Relaxed structures: Mn5Si2Al

In Mn5Si2Al, every Si atom was replaced by In, Tl or Pb. Each began in the structure of Mn5Si2Al, and the atoms and the lattice relaxed within its symmetry.

Mn5Si2Al (I4/mmm), spin-polarized, relaxed in r2SCAN:
{"group": "I4/mmm", "cell": {"a": 4.069, "c": 10.868}, "sites": [["Al", "2b", 0, 0, 0.5], ["Mn", "2a", 0, 0, 0], ["Mn", "8g", 0, 0.5, 0.1317], ["Si", "4e", 0, 0, 0.2463]]}

Mn5Si2Al (I4/mmm), spin-polarized, relaxed in HSE06 (doubtful):
{"group": "I4/mmm", "cell": {"a": 4.611, "c": 11.505}, "sites": [["Al", "2b", 0, 0, 0.5], ["Mn", "2a", 0, 0, 0], ["Mn", "8g", 0, 0.5, 0.1294], ["Si", "4e", 0, 0, 0.2331]]}

Mn5Si2Al (I4/mmm), spin-polarized, relaxed in HSE03 (doubtful):
{"group": "I4/mmm", "cell": {"a": 4.609, "c": 11.512}, "sites": [["Al", "2b", 0, 0, 0.5], ["Mn", "2a", 0, 0, 0], ["Mn", "8g", 0, 0.5, 0.1294], ["Si", "4e", 0, 0, 0.2335]]}

Mn5Pb2Al (I4/mmm), spin-polarized, unstable to distortion according to a learned potential, relaxed in r2SCAN (doubtful):
{"group": "I4/mmm", "cell": {"a": 4.699, "c": 13.134}, "sites": [["Al", "2b", 0, 0, 0.5], ["Mn", "2a", 0, 0, 0], ["Mn", "8g", 0, 0.5, 0.1048], ["Pb", "4e", 0, 0, 0.2396]]}

Mn5Pb2Al (I4/mmm), spin-polarized, unstable to distortion according to a learned potential, relaxed in HSE06 (doubtful):
{"group": "I4/mmm", "cell": {"a": 4.756, "c": 14.184}, "sites": [["Al", "2b", 0, 0, 0.5], ["Mn", "2a", 0, 0, 0], ["Mn", "8g", 0, 0.5, 0.1071], ["Pb", "4e", 0, 0, 0.2432]]}

Mn5Pb2Al (I4/mmm), spin-polarized, unstable to distortion according to a learned potential, relaxed in HSE03 (doubtful):
{"group": "I4/mmm", "cell": {"a": 4.757, "c": 14.199}, "sites": [["Al", "2b", 0, 0, 0.5], ["Mn", "2a", 0, 0, 0], ["Mn", "8g", 0, 0.5, 0.1068], ["Pb", "4e", 0, 0, 0.2432]]}
